Relaxed structures: Ag5SnPbO6

One point defect at a time was put into Ag5SnPbO6: O vacancy; Pb interstitial. The perfect cell has 26 atoms. Its lattice was held, and the atoms relaxed.

Ag5SnPbO6 (P312), relaxed in r2SCAN:
{"group": "P312", "cell": {"a": 5.853, "c": 6.437}, "sites": [["Ag", "2h", "1/3", "2/3", 0.223], ["Ag", "3j", 0.3285, 0.1643, 0], ["O", "6l", 0.3136, 0.0398, 0.315], ["Pb", "1f", "2/3", "1/3", 0.5], ["Sn", "1b", 0, 0, 0.5]]}

Ag5SnPbO6 (P312), relaxed in PBE:
{"group": "P312", "cell": {"a": 5.96, "c": 6.467}, "sites": [["Ag", "2h", "1/3", "2/3", 0.2266], ["Ag", "3j", 0.3274, 0.1637, 0], ["O", "6l", 0.3127, 0.038, 0.3135], ["Pb", "1f", "2/3", "1/3", 0.5], ["Sn", "1b", 0, 0, 0.5]]}

A neutral O vacancy in Ag5SnPbO6 (P312), 26-atom cell, relaxed in r2SCAN:
25
Lattice="5.8527 0 0 -2.9264 5.0686 0 0 0 12.8741" pbc="T T T"
Ag 4.271 2.599 0.04
Ag 2.69 0.215 0.063
Ag 2.838 4.769 1.451
O 4.581 1.66 1.993
O 2.053 0.272 2.149
Pb 0.203 3.228 2.929
Sn 3.147 1.448 3.411
O -1.636 2.975 4.325
O 1.444 1.867 4.448
O 0.901 4.988 4.525
Ag -2.68 4.985 4.912
Ag -1.384 2.502 6.39
Ag 1.577 2.548 6.436
Ag 0.06 5.055 6.469
Ag 5.795 0.047 7.849
O 2.174 0.125 8.433
O 4.57 1.94 8.443
O 1.795 3.138 8.463
Sn 2.829 1.729 9.649
Pb -0.099 3.419 9.666
O 1.079 1.924 10.791
O 3.889 3.117 10.801
O 3.445 0.134 10.856
Ag 5.76 0.112 11.599
Ag 1.471 2.945 12.814

A neutral O vacancy in Ag5SnPbO6 (P312), 26-atom cell, relaxed in PBE:
25
Lattice="5.9603 0 0 -2.9801 5.1617 0 0 0 12.9331" pbc="T T T"
Ag 4.329 2.653 0.043
Ag 2.763 0.217 0.053
Ag 2.9 4.901 1.447
O 4.669 1.712 1.991
O 2.115 0.268 2.126
Pb 0.187 3.302 2.957
Sn 3.202 1.478 3.421
O 1.456 1.89 4.446
O -1.691 3.035 4.355
O 0.918 5.087 4.538
Ag -2.741 5.074 4.959
Ag -1.422 2.539 6.427
Ag 1.605 2.579 6.453
Ag 0.057 5.145 6.496
Ag 5.901 0.037 7.917
O 2.206 0.124 8.467
O 4.659 1.954 8.484
O 1.841 3.186 8.489
Sn 2.882 1.755 9.698
Pb -0.096 3.473 9.711
O 3.52 0.138 10.921
O 1.113 1.959 10.871
O 3.955 3.175 10.871
Ag 5.872 0.107 11.607
Ag 1.505 3.012 12.891

A neutral Pb interstitial in Ag5SnPbO6 (P312), 26-atom cell, relaxed in r2SCAN:
27
Lattice="5.8527 0 0 -2.9264 5.0686 0 0 0 12.8741" pbc="T T T"
Ag 0.292 2.316 0.016
Ag 1.751 4.973 0.572
O 2.495 2.857 2.043
O -0.446 2.293 2.056
O 3.294 0.086 2.188
Pb 0.893 0.127 2.724
Sn 3.771 1.787 3.235
Pb 0.826 3.455 3.627
O -1.604 3.443 4.332
O 5.016 0.634 4.383
O 2.194 1.244 4.471
Ag -2.295 4.979 5.89
Ag -1.072 2.449 6.298
Ag 1.881 2.448 6.319
Ag 0.514 5.007 6.324
O 2.03 0.09 8.29
Ag 2.639 5.05 8.332
O 4.381 1.906 8.392
O 1.599 3.033 8.371
Sn 2.632 1.664 9.563
Pb -0.297 3.39 9.559
O 3.258 0.08 10.751
O 0.908 1.97 10.76
O 3.686 3.004 10.751
Ag 5.546 0.002 11.021
Ag -0.984 5.04 12.686
Ag 3.219 2.67 12.865

A neutral Pb interstitial in Ag5SnPbO6 (P312), 26-atom cell, relaxed in PBE:
27
Lattice="5.9603 0 0 -2.9801 5.1617 0 0 0 12.9331" pbc="T T T"
Ag 0.277 2.331 0.027
Ag 1.683 5.118 0.515
O 2.616 2.949 2.023
O 3.226 0.067 2.138
O -0.472 2.127 2.08
Pb 0.84 0.028 2.671
Sn 3.771 1.744 3.262
Pb 0.792 3.452 3.628
O 2.064 1.385 4.436
O -1.587 3.379 4.396
O 4.81 0.453 4.513
Ag -2.348 5.126 5.78
Ag 3.483 0.001 6.408
Ag 1.859 2.48 6.379
Ag -1.201 2.589 6.402
O 2.185 0.125 8.328
Ag 2.83 5.16 8.311
O 1.756 3.129 8.424
O 4.589 1.937 8.459
Sn 2.784 1.723 9.623
Pb -0.192 3.478 9.638
O 3.405 0.13 10.848
O 1.015 2.002 10.843
O 3.814 3.102 10.829
Ag 5.709 0.034 11.038
Ag 1.969 0.02 12.717
Ag 3.26 2.815 12.907
